Relaxed structures: Mn2Fe3Ni3

In Mn2Fe3Ni3, one Ni atom in 12 (next to 4 Fe, 4 Mn and 4 Ni) was replaced by Co, Cu or Pd. All runs used one cell of 32 atoms, in which the atoms and the lattice relaxed.

Mn2Fe3Ni3 (P4mm), spin-polarized, relaxed in PBEsol (doubtful):
{"group": "P4mm", "cell": {"a": 3.483, "c": 6.992}, "sites": [["Fe", "1b", 0.5, 0.5, 0.0056], ["Fe", "2c", 0, 0.5, 0.247], ["Mn", "1a", 0, 0, 0.001], ["Mn", "1a", 0, 0, 0.4969], ["Ni", "1b", 0.5, 0.5, 0.498], ["Ni", "2c", 0, 0.5, 0.7521]]}

Co substituting for Ni (next to 4 Fe, 4 Mn and 4 Ni) in Mn2Fe3Ni3 (P4mm), 1 in 12, spin-polarized, relaxed in PBEsol (doubtful):
{"group": "I4mm", "cell": {"a": 6.956, "c": 13.977}, "sites": [["Co", "2a", 0, 0, 0.5027], ["Fe", "2a", 0, 0, 0.2467], ["Fe", "2a", 0, 0, 0.7479], ["Fe", "4b", 0, 0.5, 0.2473], ["Fe", "8d", 0, 0.2484, 0.6261], ["Fe", "8d", 0, 0.2502, 0.1264], ["Mn", "8c", 0.2489, 0.2489, 0.5015], ["Mn", "8c", 0.2499, 0.2499, 0.7493], ["Ni", "2a", 0, 0, 0.0009], ["Ni", "4b", 0, 0.5, 0.0009], ["Ni", "8d", 0, 0.2492, 0.3741], ["Ni", "8d", 0, 0.2502, 0.874]]}

Co substituting for Ni (next to 4 Fe, 4 Mn and 4 Ni) in Mn2Fe3Ni3 (P4mm), 1 in 12, spin-polarized, relaxed in r2SCAN (doubtful):
{"group": "I4mm", "cell": {"a": 7.255, "c": 14.61}, "sites": [["Co", "2a", 0, 0, 0.4979], ["Fe", "2a", 0, 0, 0.2549], ["Fe", "2a", 0, 0, 0.7507], ["Fe", "4b", 0, 0.5, 0.2524], ["Fe", "8d", 0, 0.2475, 0.1257], ["Fe", "8d", 0, 0.2522, 0.6239], ["Mn", "8c", 0.2464, 0.2464, 0.9899], ["Mn", "8c", 0.25, 0.25, 0.7594], ["Ni", "2a", 0, 0, 0.9957], ["Ni", "4b", 0, 0.5, 0.4973], ["Ni", "8d", 0, 0.2499, 0.3768], ["Ni", "8d", 0, 0.2501, 0.8747]]}

Cu substituting for Ni (next to 4 Fe, 4 Mn and 4 Ni) in Mn2Fe3Ni3 (P4mm), 1 in 12, spin-polarized, relaxed in PBEsol (doubtful):
{"group": "I4mm", "cell": {"a": 6.984, "c": 13.983}, "sites": [["Cu", "2a", 0, 0, 0.4992], ["Fe", "2a", 0, 0, 0.2477], ["Fe", "2a", 0, 0, 0.7462], ["Fe", "4b", 0, 0.5, 0.2472], ["Fe", "8d", 0, 0.25, 0.1267], ["Fe", "8d", 0, 0.2521, 0.6269], ["Mn", "8c", 0.2475, 0.2475, 0.0014], ["Mn", "8c", 0.2498, 0.2498, 0.2496], ["Ni", "2a", 0, 0, 0.001], ["Ni", "4b", 0, 0.5, 0.001], ["Ni", "8d", 0, 0.2496, 0.8738], ["Ni", "8d", 0, 0.2514, 0.3739]]}

Cu substituting for Ni (next to 4 Fe, 4 Mn and 4 Ni) in Mn2Fe3Ni3 (P4mm), 1 in 12, spin-polarized, relaxed in r2SCAN (doubtful):
{"group": "I4mm", "cell": {"a": 7.22, "c": 14.757}, "sites": [["Cu", "2a", 0, 0, 0.4954], ["Fe", "2a", 0, 0, 0.2532], ["Fe", "2a", 0, 0, 0.7508], ["Fe", "4b", 0, 0.5, 0.2533], ["Fe", "8d", 0, 0.2492, 0.1258], ["Fe", "8d", 0, 0.2512, 0.6249], ["Mn", "8c", 0.2472, 0.2472, 0.9899], ["Mn", "8c", 0.2499, 0.2499, 0.2595], ["Ni", "2a", 0, 0, 0.9966], ["Ni", "4b", 0, 0.5, 0.4966], ["Ni", "8d", 0, 0.2493, 0.8752], ["Ni", "8d", 0, 0.2515, 0.3758]]}

Pd substituting for Ni (next to 4 Fe, 4 Mn and 4 Ni) in Mn2Fe3Ni3 (P4mm), 1 in 12, spin-polarized, relaxed in PBEsol (doubtful):
{"group": "I4mm", "cell": {"a": 7.009, "c": 14.073}, "sites": [["Fe", "2a", 0, 0, 0.2477], ["Fe", "2a", 0, 0, 0.7467], ["Fe", "4b", 0, 0.5, 0.2476], ["Fe", "8d", 0, 0.2501, 0.127], ["Fe", "8d", 0, 0.2551, 0.6285], ["Mn", "8c", 0.2446, 0.2446, 0.0012], ["Mn", "8c", 0.2499, 0.2499, 0.75], ["Ni", "2a", 0, 0, 0.0013], ["Ni", "4b", 0, 0.5, 0.0008], ["Ni", "8d", 0, 0.2488, 0.8734], ["Ni", "8d", 0, 0.2542, 0.3718], ["Pd", "2a", 0, 0, 0.4999]]}

Pd substituting for Ni (next to 4 Fe, 4 Mn and 4 Ni) in Mn2Fe3Ni3 (P4mm), 1 in 12, spin-polarized, relaxed in r2SCAN (doubtful):
{"group": "I4mm", "cell": {"a": 7.26, "c": 14.759}, "sites": [["Fe", "2a", 0, 0, 0.2539], ["Fe", "2a", 0, 0, 0.7506], ["Fe", "4b", 0, 0.5, 0.253], ["Fe", "8d", 0, 0.245, 0.1253], ["Fe", "8d", 0, 0.2592, 0.6277], ["Mn", "8c", 0.2443, 0.2443, 0.9896], ["Mn", "8c", 0.249, 0.249, 0.2595], ["Ni", "2a", 0, 0, 0.9943], ["Ni", "4b", 0, 0.5, 0.4965], ["Ni", "8d", 0, 0.249, 0.8737], ["Ni", "8d", 0, 0.2547, 0.3746], ["Pd", "2a", 0, 0, 0.5]]}
